Relaxed structures: Al2C

One point defect at a time was put into Al2C: C vacancy; Al-on-C antisite. The perfect cell has 54 atoms. Its lattice was held, and the atoms relaxed.

A neutral C vacancy in Al2C (P63/mmc), 54-atom cell, relaxed in r2SCAN:
{"group": "P-3m1", "cell": {"a": 9.364, "c": 9.332}, "sites": [["Al", "6i", 0.1111, 0.5556, 0.3894], ["Al", "6i", 0.1123, 0.2246, 0.3928], ["Al", "6i", 0.1133, 0.5567, 0.1114], ["Al", "6i", 0.1149, 0.2297, 0.1174], ["Al", "6i", 0.222, 0.444, 0.8884], ["Al", "6i", 0.2229, 0.4458, 0.6101], ["C", "1b", 0, 0, 0.5], ["C", "2d", "1/3", "2/3", 0.4994], ["C", "2d", "1/3", "2/3", 0.9992], ["C", "6g", 0, 0.3304, 0], ["C", "6h", 0, 0.3337, 0.5]]}

A neutral C vacancy in Al2C (P63/mmc), 54-atom cell, relaxed in PBEsol:
{"group": "P-3m1", "cell": {"a": 9.331, "c": 9.351}, "sites": [["Al", "6i", 0.111, 0.5555, 0.389], ["Al", "6i", 0.1122, 0.2245, 0.3924], ["Al", "6i", 0.1132, 0.5566, 0.1118], ["Al", "6i", 0.1148, 0.2295, 0.1178], ["Al", "6i", 0.2222, 0.4443, 0.888], ["Al", "6i", 0.2229, 0.4457, 0.6105], ["C", "1b", 0, 0, 0.5], ["C", "2d", "1/3", "2/3", 0.4992], ["C", "2d", "1/3", "2/3", 0.9992], ["C", "6g", 0, 0.3302, 0], ["C", "6h", 0, 0.3337, 0.5]]}

A neutral Al-on-C antisite in Al2C (P63/mmc), 54-atom cell, relaxed in r2SCAN:
{"group": "P-3m1", "cell": {"a": 9.364, "c": 9.332}, "sites": [["Al", "1a", 0, 0, 0], ["Al", "6i", 0.1098, 0.5549, 0.3874], ["Al", "6i", 0.1131, 0.2262, 0.3945], ["Al", "6i", 0.1132, 0.5566, 0.1081], ["Al", "6i", 0.1316, 0.2632, 0.1251], ["Al", "6i", 0.2219, 0.4439, 0.8863], ["Al", "6i", 0.2233, 0.4466, 0.6088], ["C", "1b", 0, 0, 0.5], ["C", "2d", "1/3", "2/3", 0.4966], ["C", "2d", "1/3", "2/3", 0.9953], ["C", "6g", 0, 0.3374, 0], ["C", "6h", 0, 0.3344, 0.5]]}

A neutral Al-on-C antisite in Al2C (P63/mmc), 54-atom cell, relaxed in PBEsol:
{"group": "P-3m1", "cell": {"a": 9.331, "c": 9.351}, "sites": [["Al", "1a", 0, 0, 0], ["Al", "6i", 0.1093, 0.5546, 0.3864], ["Al", "6i", 0.1128, 0.2257, 0.3948], ["Al", "6i", 0.1136, 0.5568, 0.1085], ["Al", "6i", 0.1332, 0.2663, 0.1286], ["Al", "6i", 0.2217, 0.4434, 0.885], ["Al", "6i", 0.2235, 0.447, 0.609], ["C", "1b", 0, 0, 0.5], ["C", "2d", "1/3", "2/3", 0.4953], ["C", "2d", "1/3", "2/3", 0.9948], ["C", "6g", 0, 0.3355, 0], ["C", "6h", 0, 0.3345, 0.5]]}
